Relaxed structures: LiBaGaP2

Films of LiBaGaP2 with (100) faces were cut to different thicknesses. Each has the bulk's composition, and bare surfaces. Indices refer to the conventional cell of the ordered crystal (C2/m). The in-plane lattice was held at the bulk's, and all atoms relaxed.

The (100) surface of LiBaGaP2 (C2/m), 5.4 Å film, relaxed in HSE06:
10
Lattice="9.931 0 0 0 4.0693 0 0 0 16.8861" pbc="T T F"
P 7.683 0 6.73
Ba 4.536 0 6.911
Li 7.197 2.035 7.536
Ga 9.833 0 7.711
P 1.478 2.035 7.661
Ga 6.936 0 9.175
P 5.359 2.035 9.225
Li 9.572 2.035 9.35
Ba 2.302 0 9.975
P 9.086 0 10.157

The (100) surface of LiBaGaP2 (C2/m), 5.4 Å film, relaxed in PBEsol:
10
Lattice="9.8297 0 0 0 4.0428 0 0 0 16.8861" pbc="T T F"
P 7.594 0 6.735
Ba 4.473 0 6.93
Li 7.121 2.021 7.589
Ga 9.749 0 7.699
P 1.502 2.021 7.651
Ga 6.849 0 9.187
P 5.266 2.021 9.235
Li 9.477 2.021 9.297
Ba 2.295 0 9.956
P 9.004 0 10.152

The (100) surface of LiBaGaP2 (C2/m), 5.4 Å film, relaxed in r2SCAN:
10
Lattice="9.9508 0 0 0 4.0745 0 0 0 16.8861" pbc="T T F"
P 7.71 0 6.727
Ba 4.523 0 6.904
Li 7.215 2.037 7.539
Ga 9.851 0 7.721
P 1.482 2.037 7.658
Ga 6.952 0 9.165
P 5.369 2.037 9.228
Li 9.588 2.037 9.347
Ba 2.329 0 9.982
P 9.093 0 10.16

The (100) surface of LiBaGaP2 (C2/m), 16.2 Å film, relaxed in HSE06:
30
Lattice="9.931 0 0 0 4.0693 0 0 0 27.6739" pbc="T T F"
P 8.042 0 6.467
Li 7.112 2.035 6.803
Ba 3.72 0 6.875
Ga 0.018 0 7.822
P 1.53 2.035 7.793
Ga 6.96 0 8.573
P 5.438 2.035 8.813
Li 0.176 2.035 9.91
P 8.799 0 10.062
Ba 3.163 0 10.463
Ba 7.102 2.035 11.773
P 1.487 2.035 12.093
Li 0.153 0 12.202
P 4.853 0 13.264
Ga 3.433 2.035 13.48
Ga 0.312 2.035 14.194
P 8.823 0 14.41
Li 3.592 0 15.472
P 2.258 2.035 15.581
Ba 6.574 2.035 15.901
Ba 0.582 0 17.211
P 4.877 0 17.612
Li 3.569 2.035 17.764
P 8.238 2.035 18.861
Ga 6.716 0 19.101
Ga 3.727 0 19.851
P 2.215 2.035 19.881
Ba 0.025 0 20.799
Li 6.564 2.035 20.871
P 5.634 0 21.207

The (100) surface of LiBaGaP2 (C2/m), 16.2 Å film, relaxed in PBEsol:
30
Lattice="9.8297 0 0 0 4.0428 0 0 0 27.6739" pbc="T T F"
P 7.974 0 6.555
Li 7.018 2.021 6.917
Ba 3.745 0 6.965
Ga 0.058 0 7.898
P 1.569 2.021 7.857
Ga 6.9 0 8.667
P 5.383 2.021 8.915
Li 0.202 2.021 9.944
P 8.744 0 10.132
Ba 3.128 0 10.492
Ba 7.058 2.021 11.816
P 1.469 2.021 12.109
Li 0.157 0 12.259
P 4.846 0 13.255
Ga 3.425 2.021 13.467
Ga 0.282 2.021 14.207
P 8.691 0 14.419
Li 3.55 0 15.414
P 2.238 2.021 15.564
Ba 6.479 2.021 15.858
Ba 0.579 0 17.181
P 4.792 0 17.541
Li 3.504 2.021 17.73
P 8.154 2.021 18.759
Ga 6.636 0 19.007
Ga 3.649 0 19.776
P 2.138 2.021 19.817
Ba 9.791 0 20.708
Li 6.519 2.021 20.757
P 5.563 0 21.119

The (100) surface of LiBaGaP2 (C2/m), 16.2 Å film, relaxed in r2SCAN:
30
Lattice="9.9508 0 0 0 4.0745 0 0 0 27.6739" pbc="T T F"
P 8.075 0 6.473
Li 7.135 2.037 6.806
Ba 3.744 0 6.862
Ga 0.027 0 7.828
P 1.536 2.037 7.786
Ga 6.988 0 8.571
P 5.466 2.037 8.811
Li 0.181 2.037 9.906
P 8.822 0 10.06
Ba 3.175 0 10.448
Ba 7.121 2.037 11.782
P 1.495 2.037 12.096
Li 0.16 0 12.205
P 4.859 0 13.266
Ga 3.438 2.037 13.481
Ga 0.314 2.037 14.193
P 8.844 0 14.408
Li 3.592 0 15.469
P 2.258 2.037 15.578
Ba 6.582 2.037 15.892
Ba 0.578 0 17.226
P 4.881 0 17.614
Li 3.572 2.037 17.768
P 8.237 2.037 18.863
Ga 6.716 0 19.102
Ga 3.726 0 19.846
P 2.216 2.037 19.888
Ba 0.009 0 20.812
Li 6.569 2.037 20.868
P 5.628 0 21.201

The (100) surface of LiBaGaP2 (C2/m), 21.6 Å film, relaxed in HSE06:
40
Lattice="9.931 0 0 0 4.0693 0 0 0 33.0678" pbc="T T F"
P 8.052 0 6.426
Ba 3.719 0 6.845
Li 7.118 2.035 6.755
Ga 0.021 0 7.789
P 1.532 2.035 7.768
Ga 6.963 0 8.527
P 5.44 2.035 8.767
Li 0.174 2.035 9.883
P 8.796 0 10.025
Ba 3.143 0 10.438
Ba 7.087 2.035 11.705
P 1.471 2.035 12.072
Li 0.139 0 12.184
P 4.836 0 13.227
Ga 3.408 2.035 13.464
Ga 0.299 2.035 14.188
P 8.824 0 14.389
Li 3.548 0 15.421
P 2.233 2.035 15.571
Ba 6.596 2.035 15.737
Ba 0.568 0 17.331
P 4.931 0 17.496
Li 3.616 2.035 17.646
P 8.271 2.035 18.679
Ga 6.865 0 18.88
Ga 3.756 0 19.604
P 2.328 2.035 19.841
Li 7.025 2.035 20.884
P 5.693 0 20.995
Ba 0.077 0 21.363
Ba 4.021 2.035 22.629
P 8.299 2.035 23.043
Li 6.99 0 23.185
P 1.724 0 24.301
Ga 0.201 2.035 24.54
P 5.632 0 25.3
Ga 7.143 2.035 25.278
Ba 3.445 2.035 26.222
Li 0.046 0 26.312
P 9.043 2.035 26.642

The (100) surface of LiBaGaP2 (C2/m), 21.6 Å film, relaxed in PBEsol:
40
Lattice="9.8297 0 0 0 4.0428 0 0 0 33.0678" pbc="T T F"
P 7.98 0 6.551
Li 7.021 2.021 6.91
Ba 3.74 0 6.968
Ga 0.059 0 7.901
P 1.569 2.021 7.867
Ga 6.901 0 8.659
P 5.383 2.021 8.908
Li 0.203 2.021 9.954
P 8.739 0 10.132
Ba 3.127 0 10.505
Ba 7.043 2.021 11.792
P 1.467 2.021 12.123
Li 0.153 0 12.269
P 4.837 0 13.259
Ga 3.41 2.021 13.492
Ga 0.281 2.021 14.23
P 8.705 0 14.432
Li 3.522 0 15.412
P 2.22 2.021 15.592
Ba 6.521 2.021 15.747
Ba 0.57 0 17.321
P 4.871 0 17.476
Li 3.569 2.021 17.656
P 8.215 2.021 18.635
Ga 6.81 0 18.837
Ga 3.681 0 19.576
P 2.254 2.021 19.808
Li 6.938 2.021 20.799
P 5.624 0 20.945
Ba 0.048 0 21.276
Ba 3.963 2.021 22.562
P 8.182 2.021 22.936
Li 6.888 0 23.113
P 1.708 0 24.16
Ga 0.19 2.021 24.409
P 5.522 0 25.2
Ga 7.032 2.021 25.166
Ba 3.351 2.021 26.1
Li 0.069 0 26.158
P 8.941 2.021 26.517

The (100) surface of LiBaGaP2 (C2/m), 21.6 Å film, relaxed in r2SCAN:
40
Lattice="9.9508 0 0 0 4.0745 0 0 0 33.0678" pbc="T T F"
P 8.084 0 6.432
Ba 3.747 0 6.828
Li 7.139 2.037 6.762
Ga 0.032 0 7.791
P 1.54 2.037 7.755
Ga 6.993 0 8.528
P 5.47 2.037 8.769
Li 0.185 2.037 9.876
P 8.824 0 10.021
Ba 3.164 0 10.421
Ba 7.113 2.037 11.718
P 1.489 2.037 12.072
Li 0.155 0 12.182
P 4.849 0 13.228
Ga 3.421 2.037 13.463
Ga 0.308 2.037 14.182
P 8.852 0 14.383
Li 3.555 0 15.417
P 2.238 2.037 15.565
Ba 6.609 2.037 15.73
Ba 0.569 0 17.337
P 4.94 0 17.502
Li 3.623 2.037 17.651
P 8.277 2.037 18.685
Ga 6.87 0 18.886
Ga 3.757 0 19.605
P 2.329 2.037 19.839
Li 7.023 2.037 20.885
P 5.69 0 20.996
Ba 0.065 0 21.35
Ba 4.015 2.037 22.647
P 8.305 2.037 23.047
Li 6.994 0 23.192
P 1.708 0 24.299
Ga 0.185 2.037 24.539
P 5.638 0 25.312
Ga 7.146 2.037 25.277
Ba 3.431 2.037 26.239
Li 0.039 0 26.305
P 9.045 2.037 26.636
